Crystal record: ZnAlNO (Pca21)

The starting structure is a calculated one from the Open Quantum Materials Database.

Our DFT code relaxed the cell in HSE06, with our DFT code's soft PAW datasets, plane waves to 420 eV, Gaussian smearing of 0.02 eV. That geometry also served for LDA+U (VASP; U = 5 eV on Zn d). A copy was also relaxed with r2SCAN (our DFT code).

Computing times, on virtual CPUs of a shared AMD EPYC server
Method | k-points | One run
HSE06 (our DFT code) | 5×4×5 | 1.8 min on 2 CPUs
HSE06 (VASP) | 3×3×3 | not given
r2SCAN (our DFT code) | 5×4×5 | 55 s on 1 CPU
LDA+U (VASP) | 5×4×5 | not given
r2SCAN+D3(BJ)-ATM (our DFT code) | 5×4×5 | 48 s on 1 CPU
OFR2 (VASP) | 5×4×5 | not given
HSEsol (VASP) | 3×3×3 | not given
One run is the wall time to compute the 16-atom cell from scratch, at fixed geometry with those k-points, plus any analysis of its bands, orbitals and charges, which differs between methods. Semilocal runs correct the energies, forces and stresses of HSE06 (VASP) for a coarse k-mesh, and a single run's time leaves them out.

The crystal is orthorhombic (Pca21). Its primitive cell in extended XYZ format, in Å:
16
Lattice="5.4851 0 0 0 6.3226 0 0 0 5.0966" pbc="T T T"
N 0.531 3.854 1.875
N 4.954 2.468 4.423
N 2.211 3.854 4.423
N 3.274 2.468 1.875
O 0.362 0.881 2.054
O 5.123 5.442 4.602
O 2.38 0.881 4.602
O 3.105 5.442 2.054
Al 0.473 3.901 0.003
Al 5.012 2.422 2.551
Al 2.27 3.901 2.551
Al 3.215 2.422 0.003
Zn 0.417 0.886 0.004
Zn 5.068 5.437 2.552
Zn 2.326 0.886 2.552
Zn 3.159 5.437 0.004

At 0 K, PBEsol in our DFT code finds no imaginary vibration at the zone centre.

Band gap (eV): HSE06 gives 3.64, r2SCAN gives 2.74, LDA+U gives 2.36
Formation energy (eV/atom): HSE06 gives −1.574, r2SCAN gives −1.686
Volume per atom (Å³): HSE06 gives 11.05, r2SCAN gives 11.01
Harmonic-mean electron mass (m_e): r2SCAN gives 0.305, LDA+U gives 0.294
Harmonic-mean hole mass (m_e): LDA+U gives 0.79

In HSE06 the gap is direct; the valence edge is mainly N p; the conduction edge is mainly Zn s, N s and O s.